Ba2SiVS6 (P-3m1)

This crystal was modelled from Ba2TiVS6 (P-3m1; itself made from BaTiS3 by substitution) by replacing Ti by Si.

Method
The geometry is from PBEsol (GPAW, 550 eV cutoff) under symmetry constraints. Values from the machine-learned potential PET-OMat-S follow a separate relaxation.

Computing times, on virtual CPUs of a shared server
Method | k-points | One run
PBEsol (GPAW) | 6×6×6 | 2.9 min on 4 CPUs
PET-OMat-S | n/a | under 1 s on 1 CPU
One run is the wall time to compute the 10-atom cell from scratch, at fixed geometry with those k-points, plus any analysis of its bands, orbitals and charges, which differs between methods.

A machine-learned potential finds that this structure, once disturbed, distorts and gains at least 41 meV per atom. The density of states is a broadened average over interpolated bands, and can be 20% or more from the value at the Fermi level itself. The formation energy's elemental references include the S8 molecule. The spins were started parallel, and another order may lie lower.

Structure
The crystal is trigonal (P-3m1). Its primitive cell in JSON:
{"lattice_angstrom": [[-3.3128, 5.7379, 0.0], [-3.3128, -5.7379, 0.0], [0.0, 0.0, 5.5993]], "species": ["S", "S", "S", "S", "S", "S", "Si", "V", "Ba", "Ba"], "fractional": [[0.8368, 0.1632, 0.7396], [0.6737, 0.8368, 0.2604], [0.1632, 0.3263, 0.2604], [0.8368, 0.6737, 0.7396], [0.1632, 0.8368, 0.2604], [0.3263, 0.1632, 0.7396], [0.0, 0.0, 0.5], [0.0, 0.0, 0.0], [0.3333, 0.6667, 0.7452], [0.6667, 0.3333, 0.2548]]}

Properties
Property | Method and value
Formation energy (eV/atom) | PBEsol gives −1.329, PET-OMat-S gives −1.227
Spin moment per atom (μB) | PBEsol gives 0.10
Volume per atom (Å³) | PBEsol gives 21.29, PET-OMat-S gives 22.72
Density of states at E_F (states/eV per atom) | PBEsol gives 0.37

It has no band gap in PBEsol, and the states at the Fermi level are mainly V d.

Stability
At 0 K, PET-OMat-S finds it unstable, with imaginary vibration at the zone centre (down to 89i cm⁻¹).